Relaxed structures: InAlO3

In InAlO3, one In atom in 8 was replaced by Zn, W or Pb. All runs used one cell of 40 atoms, in which the atoms and the lattice relaxed.

Zn substituting for In in InAlO3 (R32), 1 in 8, spin-polarized, relaxed in PBE (VASP):
{"group": "R3", "cell": {"a": 10.442, "c": 13.718}, "sites": [["Al", "3a", 0, 0, 0.1036], ["Al", "3a", 0, 0, 0.8967], ["Al", "9b", 0.1663, 0.3353, 0.4358], ["Al", "9b", 0.1681, 0.3379, 0.2301], ["In", "3a", 0, 0, 0.403], ["In", "9b", 0.0024, 0.5029, 0.3905], ["In", "9b", 0.1673, 0.8314, 0.9401], ["O", "9b", 0.0008, 0.865, 0.9998], ["O", "9b", 0.0009, 0.6703, 0.4997], ["O", "9b", 0.0014, 0.1739, 0.4991], ["O", "9b", 0.0029, 0.1672, 0.1664], ["O", "9b", 0.031, 0.334, 0.3327], ["O", "9b", 0.0335, 0.8347, 0.3344], ["O", "9b", 0.1657, 0.0017, 0.833], ["O", "9b", 0.1723, 0.6996, 0.3312], ["Zn", "3a", 0, 0, 0.6181]]}

W substituting for In in InAlO3 (R32), 1 in 8, spin-polarized, relaxed in PBE (VASP):
{"group": "R3", "cell": {"a": 10.481, "c": 13.706}, "sites": [["Al", "3a", 0, 0, 0.1037], ["Al", "3a", 0, 0, 0.8968], ["Al", "9b", 0.0007, 0.4997, 0.8979], ["Al", "9b", 0.1664, 0.3354, 0.4378], ["In", "3a", 0, 0, 0.3874], ["In", "9b", 0.0015, 0.5004, 0.607], ["In", "9b", 0.0034, 0.5025, 0.3903], ["O", "9b", 0.0014, 0.6694, 0.4998], ["O", "9b", 0.0027, 0.3668, 0.0029], ["O", "9b", 0.0028, 0.1661, 0.1683], ["O", "9b", 0.0033, 0.1767, 0.5046], ["O", "9b", 0.0319, 0.8299, 0.3353], ["O", "9b", 0.1355, 0.1344, 0.0006], ["O", "9b", 0.1656, 0.0023, 0.8336], ["O", "9b", 0.1754, 0.6975, 0.3289], ["W", "3a", 0, 0, 0.5915]]}

Pb substituting for In in InAlO3 (R32), 1 in 8, spin-polarized, relaxed in PBE (VASP):
{"group": "R3", "cell": {"a": 10.551, "c": 13.792}, "sites": [["Al", "3a", 0, 0, 0.102], ["Al", "3a", 0, 0, 0.8961], ["Al", "9b", 0.0017, 0.5016, 0.1032], ["Al", "9b", 0.0042, 0.5014, 0.896], ["In", "3a", 0, 0, 0.3979], ["In", "9b", 0.1662, 0.8316, 0.9423], ["In", "9b", 0.167, 0.3376, 0.7272], ["O", "9b", 0.0012, 0.8664, 0.999], ["O", "9b", 0.0016, 0.1648, 0.1657], ["O", "9b", 0.0038, 0.6691, 0.167], ["O", "9b", 0.0314, 0.8377, 0.3329], ["O", "9b", 0.0325, 0.3348, 0.3312], ["O", "9b", 0.1525, 0.6987, 0.3351], ["O", "9b", 0.1595, 0.4904, 0.164], ["O", "9b", 0.1657, 0.0027, 0.8313], ["Pb", "3a", 0, 0, 0.6197]]}
